Relaxed structures: MgCdZn2S4

Biaxial strain was applied to MgCdZn2S4 in the (0001) plane. Positive strain is tensile. Indices refer to the conventional cell of the ordered crystal (P3m1). The atoms and the rest of the lattice relaxed, so that the only stress is the imposed one.

MgCdZn2S4 (P3m1), -0.5% biaxial strain in the (0001) plane, relaxed in PBEsol (VASP):
{"group": "P3m1", "cell": {"a": 3.891, "c": 12.965}, "sites": [["Cd", "1c", "2/3", "1/3", 0.0098], ["Mg", "1a", 0, 0, 0.7406], ["S", "1a", 0, 0, 0.439], ["S", "1a", 0, 0, 0.9285], ["S", "1c", "2/3", "1/3", 0.2034], ["S", "1c", "2/3", "1/3", 0.6739], ["Zn", "1a", 0, 0, 0.2596], ["Zn", "1c", "2/3", "1/3", 0.4953]]}

MgCdZn2S4 (P3m1), +0.5% biaxial strain in the (0001) plane, relaxed in PBEsol (VASP):
{"group": "P3m1", "cell": {"a": 3.93, "c": 12.867}, "sites": [["Cd", "1c", "2/3", "1/3", 0.0084], ["Mg", "1a", 0, 0, 0.7397], ["S", "1a", 0, 0, 0.4398], ["S", "1a", 0, 0, 0.9293], ["S", "1c", "2/3", "1/3", 0.2039], ["S", "1c", "2/3", "1/3", 0.6751], ["Zn", "1a", 0, 0, 0.2588], ["Zn", "1c", "2/3", "1/3", 0.4948]]}

MgCdZn2S4 (P3m1), +1% biaxial strain in the (0001) plane, relaxed in PBEsol (VASP):
{"group": "P3m1", "cell": {"a": 3.95, "c": 12.819}, "sites": [["Cd", "1c", "2/3", "1/3", 0.0077], ["Mg", "1a", 0, 0, 0.7392], ["S", "1a", 0, 0, 0.4403], ["S", "1a", 0, 0, 0.9297], ["S", "1c", "2/3", "1/3", 0.2042], ["S", "1c", "2/3", "1/3", 0.6758], ["Zn", "1a", 0, 0, 0.2584], ["Zn", "1c", "2/3", "1/3", 0.4947]]}

MgCdZn2S4 (P3m1), +1% biaxial strain in the (0001) plane, other dimensions held, relaxed in PBEsol (VASP):
{"group": "P3m1", "cell": {"a": 3.95, "c": 12.916}, "sites": [["Cd", "1c", "2/3", "1/3", 0.0081], ["Mg", "1a", 0, 0, 0.7397], ["S", "1a", 0, 0, 0.4398], ["S", "1a", 0, 0, 0.9296], ["S", "1c", "2/3", "1/3", 0.2038], ["S", "1c", "2/3", "1/3", 0.6752], ["Zn", "1a", 0, 0, 0.2588], ["Zn", "1c", "2/3", "1/3", 0.4949]]}
